Crystal record: Zn2NCl (P3m1)

Zn2NCl was derived from Co2NBr (P3m1; itself made from ZnO by substitution) by replacing Br by Cl, then replacing Co by Zn.

Structure relaxed by PBEsol in the program VASP. Also run on that structure: the hybrid HSE06 (VASP) and MS2 (VASP). Relaxed separately: the machine-learned potential PET-OMat-S.

Computing times, on virtual CPUs of a shared server
Method | k-points | One run
PBEsol (VASP) | 13×13×6 | 96 s on 1 CPU
MS2 (VASP) | 13×13×6 | 7.8 min on 2 CPUs
HSE06 (VASP) | 7×7×3 | 6 min on 8 CPUs
PET-OMat-S | n/a | under 1 s on 1 CPU
One run is the wall time to compute the 4-atom cell from scratch, at fixed geometry with those k-points, plus any analysis of its bands, orbitals and charges, which differs between methods.

data_Zn2NCl
_symmetry_space_group_name_H-M 'P3m1'
_symmetry_Int_Tables_number 156
_cell_length_a 3.419
_cell_length_b 3.419
_cell_length_c 6.514
_cell_angle_alpha 90
_cell_angle_beta 90
_cell_angle_gamma 120
loop_
_atom_site_label
_atom_site_fract_x
_atom_site_fract_y
_atom_site_fract_z
N1 0 0 0.3781
Zn1 0.3333 0.6667 0.4166
Zn2 0 0 0.0904
Cl1 0.3333 0.6667 0.8755

At 0 K, PET-OMat-S finds no imaginary vibration in a supercell of 16 atoms.

Property | Method and value
Band gap (eV) | PBEsol gives 0.00, HSE06 gives 1.17, MS2 gives 0.16
Formation energy (eV/atom) | PBEsol gives −0.323, PET-OMat-S gives −0.375
Volume per atom (Å³) | PBEsol gives 16.49, PET-OMat-S gives 18.00
Bulk modulus (GPa) | PET-OMat-S gives 41

It has no band gap in PBEsol.

A sample of this composition has been made, with a cell that fits Pna21 (quoted by Li et al., 2016).